Computed properties of W2V2S3Se5 (P3m1)

W2V2S3Se5 was built from W2Mo2S3Se5 (P3m1; itself made from WSe2 by substitution) by replacing Mo by V.

The geometry is from PBE+D3(BJ) (VASP, 500 eV cutoff) under symmetry constraints.

Computing times, on virtual CPUs of a shared server
Method | k-points | One run
PBE+D3(BJ) (VASP) | 12×12×2 | 3.9 min on 12 CPUs
One run is the wall time to compute the 12-atom cell from scratch, at fixed geometry with those k-points, plus any analysis of its bands, orbitals and charges, which differs between methods.

The density of states is a broadened average over interpolated bands, and can be 20% or more from the value at the Fermi level itself. The formation energy's elemental references include the S8 molecule. The spins were started parallel, and another order may lie lower.

The crystal is trigonal, P3m1 (No. 156), with a = 3.232 Å, c = 24.571 Å. Its sites are S 1a (0, 0, 0.6896), 1b (1/3, 2/3, 0.9326), 1b (1/3, 2/3, 0.4442); Se 1a (0, 0, 0.5651), 1b (1/3, 2/3, 0.8081), 1a (0, 0, 0.0503), 1b (1/3, 2/3, 0.3120), 1a (0, 0, 0.1890); V 1b (1/3, 2/3, 0.6324), 1a (0, 0, 0.8752); W 1b (1/3, 2/3, 0.1197), 1a (0, 0, 0.3818).

Method | Formation energy (eV/atom) | Spin moment per atom (μB) | Volume per atom (Å³) | Density of states within 0.4 eV of E_F (states/eV per atom)
PBE+D3(BJ) | −0.745 | 0.13 | 18.52 | 0.29

It has no band gap in PBE+D3(BJ), and the states at the Fermi level are mainly V d.